Relaxed structures: YAlO3

Biaxial strain was applied to YAlO3 in the (0001) plane. Positive strain is tensile. Indices refer to the conventional cell of the ordered crystal (R-3c). The atoms and the rest of the lattice relaxed, so that the only stress is the imposed one.

YAlO3 (R-3c), -0.5% biaxial strain in the (0001) plane, relaxed in PBEsol (VASP):
{"group": "R-3c", "cell": {"a": 5.23, "c": 12.63}, "sites": [["Al", "6b", 0, 0, 0], ["O", "18e", 0, 0.4253, 0.25], ["Y", "6a", 0, 0, 0.25]]}

YAlO3 (R-3c), +0.5% biaxial strain in the (0001) plane, relaxed in PBEsol (VASP):
{"group": "R-3c", "cell": {"a": 5.283, "c": 12.565}, "sites": [["Al", "6b", 0, 0, 0], ["O", "18e", 0, 0.4232, 0.25], ["Y", "6a", 0, 0, 0.25]]}

YAlO3 (R-3c), +1% biaxial strain in the (0001) plane, relaxed in PBEsol (VASP):
{"group": "R-3c", "cell": {"a": 5.309, "c": 12.533}, "sites": [["Al", "6b", 0, 0, 0], ["O", "18e", 0, 0.4223, 0.25], ["Y", "6a", 0, 0, 0.25]]}

YAlO3 (R-3c), +1% biaxial strain in the (0001) plane, other dimensions held, relaxed in PBEsol (VASP):
{"group": "R-3c", "cell": {"a": 5.309, "c": 12.597}, "sites": [["Al", "6b", 0, 0, 0], ["O", "18e", 0, 0.4223, 0.25], ["Y", "6a", 0, 0, 0.25]]}
